Nb3WMo8 (Immm)

The starting structure is a calculated one from the Alexandria database (agm006011823).

Method
We optimised the atoms and lattice with plane-wave r2SCAN in our DFT code, keeping the symmetry. We then ran the hybrid HSE06 (our DFT code) on the result. For comparison we relaxed it with PBEsol (our DFT code) and the machine-learned potential MACE-MPA-0.

Computing times, on virtual CPUs of a shared AMD EPYC server
Method | k-points | One run
r2SCAN (our DFT code) | 7×7×7 | 2 min on 1 CPU
r2SCAN (VASP) | 7×7×7 | not given
PBEsol (our DFT code) | 7×7×7 | 81 s on 1 CPU
r2SCAN+SOC (our DFT code) | 7×7×7 | 89 s on 4 CPUs
HSE06 (our DFT code) | 7×7×7 | 58 s on 16 CPUs
HSEsol (our DFT code) | 7×7×7 | 49 s on 16 CPUs
MACE-MPA-0 | n/a | under 1 s on 1 CPU
PBEsol+DMFT (w2dynamics) | 8×8×8 | not given
One run is the wall time to compute the 12-atom cell from scratch, at fixed geometry with those k-points, plus any analysis of its bands, orbitals and charges, which differs between methods. DMFT's k-points and times are for primitive cells, which can have fewer atoms, and one run covers its bands and all the iterations of its loop.

HSE06 tends to make a metal's bands too wide and its moments too large, so a GGA is often nearer to measurement. The density of states is a broadened average over interpolated bands, and can be 20% or more from the value at the Fermi level itself.

Structure
The crystal is orthorhombic (Immm). Its primitive cell in extended XYZ format, in Å:
12
Lattice="-2.2507 4.5083 4.7857 2.2507 -4.5083 4.7857 2.2507 4.5083 -4.7857" pbc="T T T"
Nb 0 0 0
Nb 0 2.246 4.786
Nb 2.251 2.263 0
Mo 0 0 3.178
Mo 0 0 6.393
Mo 2.251 0 1.635
Mo 0 4.508 3.151
Mo 0 2.272 1.621
Mo 2.251 2.236 3.165
Mo 0 6.745 1.621
Mo 2.251 -2.236 3.165
W 0 4.508 0

Stability
At 0 K, PBEsol finds no imaginary vibration at the zone centre.

Properties
Property | r2SCAN | HSE06 | PBEsol | MACE-MPA-0
Formation energy (eV/atom) | −0.094 | n/a | −0.091 | −0.086
Volume per atom (Å³) | 16.19 | n/a | 15.84 | 16.26
Bulk modulus (GPa) | n/a | n/a | 259 | 301
Density of states within 0.4 eV of E_F (states/eV per atom) | 0.50 | 0.40 | 0.53 | n/a
Shear modulus (GPa) | n/a | n/a | 111 | 111
Debye temperature from elasticity (K) | n/a | n/a | 427 | 429
Highest phonon at Γ (cm⁻¹) | n/a | n/a | 267 | 248

It has no band gap in r2SCAN, and the states at the Fermi level are mainly Mo d and Nb d. It has none in HSE06 or HSEsol either. Dynamical mean-field theory (PBEsol+DMFT in w2dynamics; U = 3.2 eV and J = 0.53 eV on Mo d; U = 3 eV and J = 0.48 eV on Nb d) describes the paramagnet at 600 K. Such results depend on U and J. The paramagnet is a Fermi liquid. It has a mass enhancement of 1.1 and no large unscreened d moment.